Relaxed structures: Pt2Ga2Al

Films of Pt2Ga2Al were cut with (0001), (10-10) or (11-20) faces. Each has the bulk's composition, and bare surfaces. Indices refer to the conventional cell of the ordered crystal (P-3m1). The in-plane lattice was held at the bulk's, and all atoms relaxed.

The (0001) surface of Pt2Ga2Al (P-3m1), 10.3 Å film, relaxed in r2SCAN:
10
Lattice="4.2336 0 0 -2.1168 3.6664 0 0 0 21.8477" pbc="T T F"
Ga 2.117 1.222 6.586
Pt 0 2.444 7.466
Al 0 0 8.21
Pt 2.117 1.222 9.231
Ga 0 2.444 10.113
Ga 2.117 1.222 11.735
Pt 0 2.444 12.616
Al 0 0 13.638
Pt 2.117 1.222 14.382
Ga 0 2.444 15.261

The (0001) surface of Pt2Ga2Al (P-3m1), 10.3 Å film, relaxed in PBEsol:
10
Lattice="4.2267 0 0 -2.1133 3.6604 0 0 0 21.8477" pbc="T T F"
Ga 2.113 1.22 6.581
Pt 0 2.44 7.474
Al 0 0 8.232
Pt 2.113 1.22 9.226
Ga 0 2.44 10.118
Ga 2.113 1.22 11.73
Pt 0 2.44 12.622
Al 0 0 13.616
Pt 2.113 1.22 14.374
Ga 0 2.44 15.266

The (10-10) surface of Pt2Ga2Al (P-3m1), 11.0 Å film, relaxed in r2SCAN:
15
Lattice="4.2336 0 0 0 5.2041 0 0 0 22.792" pbc="T T F"
Ga 0 3.34 6.488
Pt 0 0.839 6.627
Al 2.117 0.184 7.667
Ga 0 1.852 8.982
Pt 0 4.34 8.985
Pt 2.117 0.843 10.165
Ga 2.117 3.363 10.158
Al 0 0 11.396
Ga 2.117 1.842 12.634
Pt 2.117 4.362 12.627
Pt 0 0.864 13.807
Ga 0 3.352 13.81
Al 2.117 5.02 15.125
Pt 0 4.365 16.165
Ga 0 1.864 16.303

The (10-10) surface of Pt2Ga2Al (P-3m1), 11.0 Å film, relaxed in PBEsol:
15
Lattice="4.2267 0 0 0 5.1898 0 0 0 22.792" pbc="T T F"
Ga 0 3.332 6.488
Pt 0 0.833 6.633
Al 2.113 0.166 7.664
Ga 0 1.852 8.98
Pt 0 4.34 8.99
Pt 2.113 0.829 10.164
Ga 2.113 3.347 10.163
Al 0 0 11.396
Ga 2.113 1.842 12.629
Pt 2.113 4.361 12.628
Pt 0 0.85 13.802
Ga 0 3.338 13.812
Al 2.113 5.024 15.128
Pt 0 4.356 16.159
Ga 0 1.857 16.304

The (11-20) surface of Pt2Ga2Al (P-3m1), 12.7 Å film, relaxed in r2SCAN:
30
Lattice="5.2041 0 0 0 7.3328 0 0 0 23.6001" pbc="T T F"
Ga 1.847 1.148 6.418
Ga 3.357 6.184 6.418
Al 0 3.666 6.542
Pt 4.412 1.259 6.557
Pt 0.793 6.074 6.557
Al 0 0 8.598
Ga 3.351 2.434 8.557
Ga 1.853 4.899 8.557
Pt 0.862 2.471 8.712
Pt 4.342 4.862 8.712
Pt 4.358 1.214 10.727
Pt 0.846 6.119 10.727
Ga 1.863 1.227 10.751
Al 0 3.666 10.772
Ga 3.341 6.106 10.751
Al 0 0 12.829
Ga 3.341 2.44 12.85
Ga 1.863 4.893 12.85
Pt 0.846 2.453 12.873
Pt 4.358 4.88 12.873
Pt 4.342 1.196 14.888
Pt 0.862 6.137 14.888
Ga 1.853 1.232 15.043
Al 0 3.666 15.002
Ga 3.351 6.101 15.043
Pt 0.793 2.408 17.044
Pt 4.412 4.925 17.044
Al 0 0 17.058
Ga 3.357 2.518 17.182
Ga 1.847 4.815 17.182

The (11-20) surface of Pt2Ga2Al (P-3m1), 12.7 Å film, relaxed in PBEsol:
30
Lattice="5.1898 0 0 0 7.3208 0 0 0 23.6001" pbc="T T F"
Ga 1.846 1.152 6.423
Ga 3.344 6.169 6.423
Al 0 3.66 6.533
Pt 4.407 1.248 6.562
Pt 0.783 6.073 6.562
Al 0 0 8.607
Ga 3.339 2.428 8.563
Ga 1.85 4.893 8.563
Pt 0.85 2.467 8.709
Pt 4.34 4.854 8.709
Ga 1.862 1.225 10.749
Pt 4.357 1.213 10.731
Pt 0.833 6.108 10.731
Ga 3.328 6.096 10.749
Al 0 3.66 10.77
Al 0 0 12.83
Pt 0.833 2.447 12.869
Ga 3.328 2.436 12.851
Ga 1.862 4.885 12.851
Pt 4.357 4.874 12.869
Pt 4.34 1.194 14.891
Pt 0.85 6.127 14.891
Ga 1.85 1.233 15.038
Al 0 3.66 14.993
Ga 3.339 6.088 15.038
Pt 0.783 2.412 17.038
Pt 4.407 4.909 17.038
Al 0 0 17.067
Ga 3.344 2.509 17.177
Ga 1.846 4.812 17.177
